Relaxed structures: InB4PSb4

One point defect at a time was put into InB4PSb4: Sb vacancy; In interstitial; Sb interstitial. The perfect cell has 30 atoms. Its lattice was held, and the atoms relaxed.

InB4PSb4 (I-4), relaxed in r2SCAN (VASP):
{"group": "I-4", "cell": {"a": 8.445, "c": 5.366}, "sites": [["B", "8g", 0.0902, 0.3288, 0.5285], ["In", "2a", 0, 0, 0], ["P", "2d", 0, 0.5, 0.75], ["Sb", "8g", 0.1159, 0.7682, 0.2913]]}

A neutral Sb vacancy in InB4PSb4 (I-4), 30-atom cell, relaxed in r2SCAN (VASP):
29
Lattice="0 8.4453 0 8.4453 0 0 4.2227 4.2227 -8.049" pbc="T T T"
B 7.62 5.573 -7.92
B 9.325 11.17 -7.946
Sb 6.498 7.469 -6.965
Sb 10.489 9.292 -6.993
P 8.459 4.12 -6.74
Sb 5.065 10.951 -6.695
In 11.722 5.943 -6.588
B 6.961 3.427 -5.598
B 9.95 4.762 -5.594
In 8.503 8.381 -5.412
B 5.044 6.914 -5.279
B 3.556 9.837 -5.297
Sb 2.296 3.073 -4.268
Sb 6.221 5.194 -4.275
P 4.278 8.359 -4.102
Sb 9.526 6.376 -3.928
Sb 7.447 10.346 -3.896
B 2.782 7.667 -2.873
B 5.742 9.083 -2.853
In 4.255 4.146 -2.752
B 7.783 5.677 -2.552
B 9.195 2.668 -2.548
Sb 1.718 0.793 -1.496
Sb 6.828 7.548 -1.463
P 8.493 4.173 -1.418
Sb 5.159 2.136 -1.186
Sb 3.348 6.145 -1.199
B 7.064 3.364 -0.265
B 1.458 5.022 -0.183

A neutral Sb vacancy in InB4PSb4 (I-4), 30-atom cell, relaxed in PBEsol (VASP):
29
Lattice="0 8.3876 0 8.3876 0 0 4.1938 4.1938 -8.0034" pbc="T T T"
B 7.559 5.535 -7.873
B 9.272 11.095 -7.9
Sb 10.427 9.226 -6.963
Sb 6.446 7.422 -6.937
P 8.401 4.093 -6.705
Sb 5.022 10.898 -6.663
In 11.655 5.875 -6.568
B 6.913 3.406 -5.569
B 9.884 4.729 -5.562
In 8.447 8.324 -5.374
B 5.009 6.87 -5.252
B 3.532 9.767 -5.269
Sb 6.192 5.171 -4.255
Sb 2.267 3.035 -4.249
P 4.246 8.303 -4.078
Sb 9.477 6.322 -3.898
Sb 7.383 10.286 -3.864
B 2.764 7.619 -2.856
B 5.698 9.019 -2.836
In 4.224 4.117 -2.743
B 9.134 2.648 -2.528
B 7.73 5.641 -2.533
Sb 1.69 0.779 -1.474
P 8.436 4.145 -1.409
Sb 6.795 7.504 -1.442
Sb 5.124 2.116 -1.169
Sb 3.324 6.111 -1.184
B 7.012 3.324 -0.273
B 1.444 5.002 -0.189

A neutral In interstitial in InB4PSb4 (I-4), 30-atom cell, relaxed in r2SCAN (VASP):
31
Lattice="0 8.4453 0 8.4453 0 0 4.2227 4.2227 -8.049" pbc="T T T"
B 7.809 5.775 -7.94
B 9.412 11.321 -7.946
In 4.122 4.294 -7.823
P 9.335 4.674 -7.046
Sb 6.519 7.473 -6.968
Sb 10.308 9.402 -6.974
In 6.987 12.001 -6.86
Sb 4.815 10.387 -6.557
Sb 11.687 6.376 -6.369
In 8.415 8.42 -5.333
B 9.074 4.401 -5.153
B 5.083 7.111 -5.197
B 3.241 9.714 -5.101
B 7.565 3.851 -4.764
Sb 10.577 3.051 -4.154
Sb 6.159 5.409 -4.082
P 4.205 8.416 -3.952
Sb 9.487 6.401 -3.869
Sb 7.412 10.33 -3.71
In 4.138 4.224 -2.842
B 2.764 7.616 -2.795
B 5.628 9.212 -2.784
B 7.757 5.763 -2.466
B 9.153 2.619 -2.41
Sb 6.615 7.521 -1.587
Sb 1.946 0.888 -1.465
P 8.421 4.177 -1.393
Sb 5.231 2.394 -1.212
Sb 3.215 6.118 -1.117
B 7.027 3.484 -0.181
B 1.363 4.875 -0.231

A neutral In interstitial in InB4PSb4 (I-4), 30-atom cell, relaxed in PBEsol (VASP):
31
Lattice="0 8.3876 0 8.3876 0 0 4.1938 4.1938 -8.0034" pbc="T T T"
B 7.757 5.727 -7.903
B 9.324 11.236 -7.908
In 4.086 4.24 -7.738
P 9.305 4.647 -7.024
Sb 6.465 7.396 -6.953
Sb 10.238 9.341 -6.953
In 6.884 3.66 -6.835
Sb 4.835 10.276 -6.454
Sb 11.599 6.351 -6.314
In 8.357 8.346 -5.311
B 5.063 7.076 -5.16
B 9.023 4.378 -5.136
B 3.191 9.616 -5.075
B 7.515 3.834 -4.741
Sb 10.494 3.007 -4.147
Sb 6.113 5.388 -4.051
P 4.171 8.35 -3.921
Sb 9.441 6.335 -3.845
Sb 7.344 10.262 -3.704
In 4.086 4.201 -2.828
B 2.751 7.544 -2.775
B 5.585 9.149 -2.77
B 9.08 2.602 -2.403
B 7.715 5.718 -2.45
Sb 6.573 7.464 -1.582
Sb 1.923 0.882 -1.481
P 8.374 4.154 -1.39
Sb 5.21 2.383 -1.207
Sb 3.206 6.086 -1.075
B 6.991 3.458 -0.184
B 1.367 4.854 -0.224

A neutral Sb interstitial in InB4PSb4 (I-4), 30-atom cell, relaxed in r2SCAN (VASP):
31
Lattice="0 8.4453 0 8.4453 0 0 4.2227 4.2227 -8.049" pbc="T T T"
In 12.542 12.358 -7.99
B 6.59 5.36 -7.713
B 7.44 4.127 -7.128
P 9.315 4.451 -7.091
Sb 10.525 9.398 -7.019
Sb 11.839 6.198 -6.619
Sb 6.359 7.262 -6.639
Sb 5.338 10.421 -6.576
B 10.254 5.029 -5.497
In 8.545 8.376 -5.482
B 3.465 9.899 -5.266
B 4.74 7.096 -5.085
Sb 7.219 4.467 -4.652
Sb 2.372 3.2 -4.202
P 4.141 8.583 -4.017
Sb 7.339 10.27 -3.902
Sb 9.765 6.501 -3.822
Sb 4.862 5.411 -3.6
B 5.65 9.196 -2.877
B 9.063 2.615 -2.685
B 8.128 5.46 -2.676
B 2.895 7.805 -2.733
Sb 6.604 7.152 -2.149
Sb 1.619 0.909 -1.702
In 3.196 4.039 -1.503
P 8.466 3.994 -1.403
Sb 5.22 2.075 -1.037
Sb 3.612 6.79 -0.752
B 6.964 3.395 -0.288
B 1.35 4.489 -0.116
B 5.829 7.15 -0.01

A neutral Sb interstitial in InB4PSb4 (I-4), 30-atom cell, relaxed in PBEsol (VASP):
31
Lattice="0 8.3876 0 8.3876 0 0 4.1938 4.1938 -8.0034" pbc="T T T"
In 12.379 12.239 -7.967
B 6.531 5.241 -7.626
B 7.271 3.906 -7.071
P 9.144 4.361 -7.04
Sb 10.489 9.352 -6.997
Sb 11.729 6.159 -6.591
Sb 6.356 7.178 -6.569
Sb 5.393 10.412 -6.531
B 10.103 5.01 -5.476
In 8.517 8.364 -5.421
B 3.476 9.872 -5.246
B 4.699 7.044 -5.063
Sb 7.254 4.535 -4.605
Sb 2.326 3.189 -4.213
P 4.13 8.547 -4.007
Sb 7.286 10.253 -3.867
Sb 9.723 6.483 -3.771
Sb 4.795 5.316 -3.617
B 5.619 9.145 -2.862
B 9.022 2.635 -2.656
B 2.892 7.781 -2.728
B 8.087 5.473 -2.611
Sb 6.515 7.096 -2.202
Sb 1.602 0.907 -1.68
In 3.168 3.944 -1.506
P 8.434 4.005 -1.37
Sb 5.183 2.039 -1.015
Sb 3.603 6.695 -0.824
B 6.922 3.377 -0.299
B 1.399 4.475 -0.083
B 5.823 7.126 -0.027
